Relaxed structures: Sr3V2O7

A uniaxial stress strained Sr3V2O7 along [100]. Positive strain is tensile. The atoms and the rest of the lattice relaxed, so that the only stress is the imposed one.

Sr3V2O7 (I4/mmm), spin-polarized, relaxed in r2SCAN (VASP):
{"group": "I4/mmm", "cell": {"a": 3.851, "c": 20.146}, "sites": [["O", "2b", 0, 0, 0.5], ["O", "4e", 0, 0, 0.308], ["O", "8g", 0, 0.5, 0.095], ["Sr", "2a", 0, 0, 0], ["Sr", "4e", 0, 0, 0.1838], ["V", "4e", 0, 0, 0.4045]]}

Sr3V2O7 (I4/mmm), spin-polarized, relaxed in PBEsol (Quantum ESPRESSO) (doubtful):
{"group": "I4/mmm", "cell": {"a": 3.796, "c": 20.121}, "sites": [["O", "2b", 0, 0, 0.5], ["O", "4e", 0, 0, 0.3072], ["O", "8g", 0, 0.5, 0.095], ["Sr", "2a", 0, 0, 0], ["Sr", "4e", 0, 0, 0.1847], ["V", "4e", 0, 0, 0.4048]]}

Sr3V2O7 (I4/mmm), +1.2% uniaxial strain along [100], spin-polarized, relaxed in r2SCAN (VASP):
{"group": "Immm", "cell": {"a": 3.839, "b": 3.897, "c": 20.084}, "sites": [["O", "2c", 0, 0, 0.5], ["O", "4i", 0, 0, 0.3079], ["O", "4j", 0, 0.5, 0.095], ["O", "4j", 0, 0.5, 0.4051], ["Sr", "2a", 0, 0, 0], ["Sr", "4i", 0, 0, 0.1835], ["V", "4i", 0, 0, 0.4044]]}

Sr3V2O7 (I4/mmm), +1.2% uniaxial strain along [100], spin-polarized, relaxed in PBEsol (Quantum ESPRESSO) (doubtful):
{"group": "Immm", "cell": {"a": 3.785, "b": 3.841, "c": 20.058}, "sites": [["O", "2c", 0, 0, 0.5], ["O", "4i", 0, 0, 0.3072], ["O", "4j", 0, 0.5, 0.0951], ["O", "4j", 0, 0.5, 0.405], ["Sr", "2a", 0, 0, 0], ["Sr", "4i", 0, 0, 0.1844], ["V", "4i", 0, 0, 0.4048]]}

Sr3V2O7 (I4/mmm), +2.4% uniaxial strain along [100], spin-polarized, relaxed in r2SCAN (VASP):
{"group": "Immm", "cell": {"a": 3.826, "b": 3.943, "c": 20.023}, "sites": [["O", "2d", 0, 0.5, 0], ["O", "4i", 0, 0, 0.0949], ["O", "4i", 0, 0, 0.4049], ["O", "4j", 0, 0.5, 0.1922], ["Sr", "2b", 0, 0.5, 0.5], ["Sr", "4j", 0, 0.5, 0.3166], ["V", "4j", 0, 0.5, 0.0957]]}

Sr3V2O7 (I4/mmm), +2.4% uniaxial strain along [100], spin-polarized, relaxed in PBEsol (Quantum ESPRESSO) (doubtful):
{"group": "Immm", "cell": {"a": 3.775, "b": 3.886, "c": 19.995}, "sites": [["O", "2d", 0, 0.5, 0], ["O", "4i", 0, 0, 0.0949], ["O", "4i", 0, 0, 0.4049], ["O", "4j", 0, 0.5, 0.1929], ["Sr", "2b", 0, 0.5, 0.5], ["Sr", "4j", 0, 0.5, 0.3158], ["V", "4j", 0, 0.5, 0.0953]]}

Sr3V2O7 (I4/mmm), +3.6% uniaxial strain along [100], spin-polarized, relaxed in r2SCAN (VASP):
{"group": "Immm", "cell": {"a": 3.812, "b": 3.989, "c": 19.971}, "sites": [["O", "2d", 0, 0.5, 0], ["O", "4i", 0, 0, 0.0949], ["O", "4i", 0, 0, 0.4049], ["O", "4j", 0, 0.5, 0.1922], ["Sr", "2b", 0, 0.5, 0.5], ["Sr", "4j", 0, 0.5, 0.3169], ["V", "4j", 0, 0.5, 0.0958]]}

Sr3V2O7 (I4/mmm), +3.6% uniaxial strain along [100], spin-polarized, relaxed in PBEsol (Quantum ESPRESSO) (doubtful):
{"group": "Immm", "cell": {"a": 3.766, "b": 3.932, "c": 19.931}, "sites": [["O", "2c", 0, 0, 0.5], ["O", "4i", 0, 0, 0.3071], ["O", "4j", 0, 0.5, 0.0952], ["O", "4j", 0, 0.5, 0.4051], ["Sr", "2a", 0, 0, 0], ["Sr", "4i", 0, 0, 0.184], ["V", "4i", 0, 0, 0.4045]]}

Sr3V2O7 (I4/mmm), +3.6% uniaxial strain along [100], other dimensions held, spin-polarized, relaxed in r2SCAN (VASP):
{"group": "Immm", "cell": {"a": 3.85, "b": 3.989, "c": 20.148}, "sites": [["O", "2d", 0, 0.5, 0], ["O", "4i", 0, 0, 0.0947], ["O", "4i", 0, 0, 0.4051], ["O", "4j", 0, 0.5, 0.1914], ["Sr", "2b", 0, 0.5, 0.5], ["Sr", "4j", 0, 0.5, 0.3172], ["V", "4j", 0, 0.5, 0.0955]]}

Sr3V2O7 (I4/mmm), +3.6% uniaxial strain along [100], other dimensions held, spin-polarized, relaxed in PBEsol (Quantum ESPRESSO) (doubtful):
{"group": "Immm", "cell": {"a": 3.795, "b": 3.932, "c": 20.123}, "sites": [["O", "2d", 0, 0.5, 0], ["O", "4i", 0, 0, 0.0948], ["O", "4i", 0, 0, 0.405], ["O", "4j", 0, 0.5, 0.1922], ["Sr", "2b", 0, 0.5, 0.5], ["Sr", "4j", 0, 0.5, 0.3163], ["V", "4j", 0, 0.5, 0.0952]]}
